Relaxed structures: MgSnN2

Hydrostatic pressure was applied to MgSnN2. The atoms and the lattice relaxed at each pressure.

MgSnN2 (R3m), at 2.5 GPa, relaxed in PBE (VASP):
{"group": "R3m", "cell": {"a": 3.416, "c": 16.829}, "sites": [["Mg", "3a", 0, 0, 0.0044], ["N", "3a", 0, 0, 0.3746], ["N", "3a", 0, 0, 0.8775], ["Sn", "3a", 0, 0, 0.4936]]}

MgSnN2 (R3m), at 5 GPa, relaxed in PBE (VASP):
{"group": "R3m", "cell": {"a": 3.394, "c": 16.714}, "sites": [["Mg", "3a", 0, 0, 0.0043], ["N", "3a", 0, 0, 0.3743], ["N", "3a", 0, 0, 0.8778], ["Sn", "3a", 0, 0, 0.4937]]}

MgSnN2 (R3m), at 7.5 GPa, relaxed in PBE (VASP):
{"group": "R3m", "cell": {"a": 3.375, "c": 16.609}, "sites": [["Mg", "3a", 0, 0, 0.9958], ["N", "3a", 0, 0, 0.122], ["N", "3a", 0, 0, 0.626], ["Sn", "3a", 0, 0, 0.5062]]}

MgSnN2 (R3m), at 10 GPa, relaxed in PBE (VASP):
{"group": "R3m", "cell": {"a": 3.357, "c": 16.512}, "sites": [["Mg", "3a", 0, 0, 0.9959], ["N", "3a", 0, 0, 0.1218], ["N", "3a", 0, 0, 0.6262], ["Sn", "3a", 0, 0, 0.5061]]}
